Relaxed structures: IrTe2

Films of IrTe2 were cut with (10-10), (11-20) or (10-11) faces. Each has the bulk's composition, and bare surfaces. The in-plane lattice was held at the bulk's, and all atoms relaxed.

IrTe2 (P-3m1), relaxed in PBE (VASP):
{"group": "P-3m1", "cell": {"a": 3.984, "c": 5.534}, "sites": [["Ir", "1a", 0, 0, 0], ["Te", "2d", "1/3", "2/3", 0.7527]]}

The (10-10) surface of IrTe2 (P-3m1), 10.2 Å film, relaxed in PBE (VASP):
9
Lattice="5.5322 0 0 0 3.9844 0 0 0 22.0959" pbc="T T F"
Te 3.967 0 6.717
Ir 5.332 1.992 7.717
Te 1.328 0 8.61
Te 4.132 1.992 9.995
Ir 0 0 11.048
Te 1.4 1.992 12.101
Te 4.204 0 13.486
Ir 0.201 1.992 14.379
Te 1.565 0 15.379

The (11-20) surface of IrTe2 (P-3m1), 9.8 Å film, relaxed in PBE (VASP):
15
Lattice="5.5322 0 0 0 6.9012 0 0 0 20.8772" pbc="T T F"
Te 1.123 1.131 6.301
Te 4.409 5.77 6.301
Ir 0 3.451 6.611
Ir 0 0 8.483
Te 4.16 2.3 8.453
Te 1.372 4.601 8.453
Te 1.385 1.125 10.439
Ir 0 3.451 10.439
Te 4.148 5.776 10.439
Ir 0 0 12.394
Te 4.16 2.3 12.424
Te 1.372 4.601 12.424
Ir 0 3.451 14.266
Te 1.123 1.131 14.576
Te 4.409 5.77 14.576

The (10-11) surface of IrTe2 (P-3m1), 8.6 Å film, relaxed in PBE (VASP):
9
Lattice="3.9844 0 0 -1.9922 6.5194 0 0 0 19.1553" pbc="T T F"
Te 1.992 6.157 6.432
Te 1.992 2.715 6.872
Ir 0 4.522 6.866
Te 0 4.458 9.433
Ir 1.992 2.691 9.578
Te 0 0.924 9.722
Ir 0 0.86 12.29
Te 1.992 2.666 12.283
Te 0 5.744 12.723
